CuAg5Sn2Sb2 (Pm)

CuAg5Sn2Sb2 was modelled from Ag3SnSb (P21/m) by replacing 16.7% of the Ag by Cu in an ordered pattern.

We optimised the atoms and lattice with plane-wave PBEsol, keeping the symmetry. For comparison we relaxed it with the hybrid HSE06, the machine-learned potential PET-OMat-S and r2SCAN.

Computing times, on virtual CPUs of a shared AMD EPYC server
Method | k-points | One run
PBEsol | 5×7×4 | 90 s on 1 CPU
r2SCAN | 5×7×4 | 72 s on 1 CPU
HSE06 | 5×7×4 | 3.7 min on 8 CPUs
PET-OMat-S | n/a | under 1 s on 1 CPU
One run is the wall time to compute the 10-atom cell from scratch, at fixed geometry with those k-points, plus any analysis of its bands, orbitals and charges, which differs between methods.

PBEsol: This metal's shear constants change too much with the k-mesh or smearing to give. HSE06 tends to make a metal's bands too wide and its moments too large, so a GGA is often nearer to measurement. The density of states is a broadened average over interpolated bands, and can be 20% or more from the value at the Fermi level itself. The k-mesh alone can make changes of about 3% in the density of states, so its trend here is hardly resolved.

The crystal is monoclinic, Pm (No. 6), with a = 5.716 Å, b = 4.233 Å, c = 8.483 Å, β = 101.3°. Its sites are Cu 1b (0.049, 1/2, 0.221); Ag 1a (0.958, 0, 0.770), 1b (0.147, 1/2, 0.565), 1a (0.827, 0, 0.427), 1b (0.574, 1/2, 0.238), 1a (0.448, 0, 0.777); Sn 1b (0.658, 1/2, 0.618), 1a (0.304, 0, 0.363); Sb 1b (0.226, 1/2, 0.948), 1a (0.810, 0, 0.073).

Property | Method and value
Formation energy (eV/atom) | PBEsol gives 0.046, HSE06 gives 0.072, PET-OMat-S gives 0.049, r2SCAN gives 0.115
Volume per atom (Å³) | PBEsol gives 20.13, HSE06 gives 21.04, PET-OMat-S gives 21.39, r2SCAN gives 20.91
Bulk modulus (GPa) | PBEsol gives 86, PET-OMat-S gives 66, r2SCAN gives 72
Density of states within 0.4 eV of E_F (states/eV per atom) | PBEsol gives 0.38, HSE06 gives 0.34, r2SCAN gives 0.37

It has no band gap in PBEsol. It has none in HSE06 either.

At 0 K, PBEsol finds no imaginary vibration at the zone centre. In PBEsol it is unstable against its elements.